Relaxed structures: B4P3Sb

A uniaxial stress strained B4P3Sb along [100]. Positive strain is tensile. Indices refer to the conventional cell of the ordered crystal (Amm2). The atoms and the rest of the lattice relaxed, so that the only stress is the imposed one.

B4P3Sb (Amm2), -0.75% uniaxial strain along [100], relaxed in r2SCAN (VASP):
{"group": "Amm2", "cell": {"a": 3.306, "b": 6.685, "c": 9.486}, "sites": [["B", "2b", 0.5, 0, 0.5192], ["B", "2b", 0.5, 0, 0.9985], ["B", "4d", 0, 0.2327, 0.7421], ["P", "2a", 0, 0, 0.8721], ["P", "4e", 0.5, 0.2452, 0.6254], ["Sb", "2a", 0, 0, 0.3752]]}

B4P3Sb (Amm2), -0.75% uniaxial strain along [100], relaxed in PBEsol (Quantum ESPRESSO):
{"group": "Amm2", "cell": {"a": 3.294, "b": 6.659, "c": 9.449}, "sites": [["B", "2b", 0.5, 0, 0.5192], ["B", "2b", 0.5, 0, 0.9987], ["B", "4d", 0, 0.2328, 0.742], ["P", "2a", 0, 0, 0.8724], ["P", "4e", 0.5, 0.246, 0.6253], ["Sb", "2a", 0, 0, 0.375]]}

B4P3Sb (Amm2), +0.75% uniaxial strain along [100], relaxed in r2SCAN (VASP):
{"group": "Amm2", "cell": {"a": 3.356, "b": 6.682, "c": 9.456}, "sites": [["B", "2b", 0.5, 0, 0.5186], ["B", "2b", 0.5, 0, 0.9984], ["B", "4d", 0, 0.2328, 0.7419], ["P", "2a", 0, 0, 0.8721], ["P", "4e", 0.5, 0.2453, 0.6256], ["Sb", "2a", 0, 0, 0.376]]}

B4P3Sb (Amm2), +0.75% uniaxial strain along [100], relaxed in PBEsol (Quantum ESPRESSO):
{"group": "Amm2", "cell": {"a": 3.344, "b": 6.656, "c": 9.415}, "sites": [["B", "2b", 0.5, 0, 0.5185], ["B", "2b", 0.5, 0, 0.9986], ["B", "4d", 0, 0.2329, 0.7417], ["P", "2a", 0, 0, 0.8724], ["P", "4e", 0.5, 0.2461, 0.6256], ["Sb", "2a", 0, 0, 0.3758]]}

B4P3Sb (Amm2), +1.5% uniaxial strain along [100], relaxed in r2SCAN (VASP):
{"group": "Amm2", "cell": {"a": 3.381, "b": 6.68, "c": 9.441}, "sites": [["B", "2b", 0.5, 0, 0.5183], ["B", "2b", 0.5, 0, 0.9984], ["B", "4d", 0, 0.2329, 0.7418], ["P", "2a", 0, 0, 0.8721], ["P", "4e", 0.5, 0.2454, 0.6257], ["Sb", "2a", 0, 0, 0.3763]]}

B4P3Sb (Amm2), +1.5% uniaxial strain along [100], relaxed in PBEsol (Quantum ESPRESSO):
{"group": "Amm2", "cell": {"a": 3.369, "b": 6.654, "c": 9.398}, "sites": [["B", "2b", 0.5, 0, 0.5182], ["B", "2b", 0.5, 0, 0.9985], ["B", "4d", 0, 0.233, 0.7416], ["P", "2a", 0, 0, 0.8725], ["P", "4e", 0.5, 0.2462, 0.6257], ["Sb", "2a", 0, 0, 0.3762]]}

B4P3Sb (Amm2), +1.5% uniaxial strain along [100], other dimensions held, relaxed in r2SCAN (VASP):
{"group": "Amm2", "cell": {"a": 3.381, "b": 6.683, "c": 9.471}, "sites": [["B", "2b", 0.5, 0, 0.5183], ["B", "2b", 0.5, 0, 0.9983], ["B", "4d", 0, 0.233, 0.7418], ["P", "2a", 0, 0, 0.872], ["P", "4e", 0.5, 0.2454, 0.6257], ["Sb", "2a", 0, 0, 0.3764]]}

B4P3Sb (Amm2), +1.5% uniaxial strain along [100], other dimensions held, relaxed in PBEsol (Quantum ESPRESSO):
{"group": "Amm2", "cell": {"a": 3.369, "b": 6.657, "c": 9.432}, "sites": [["B", "2b", 0.5, 0, 0.5183], ["B", "2b", 0.5, 0, 0.9984], ["B", "4d", 0, 0.2331, 0.7416], ["P", "2a", 0, 0, 0.8724], ["P", "4e", 0.5, 0.2462, 0.6257], ["Sb", "2a", 0, 0, 0.3763]]}
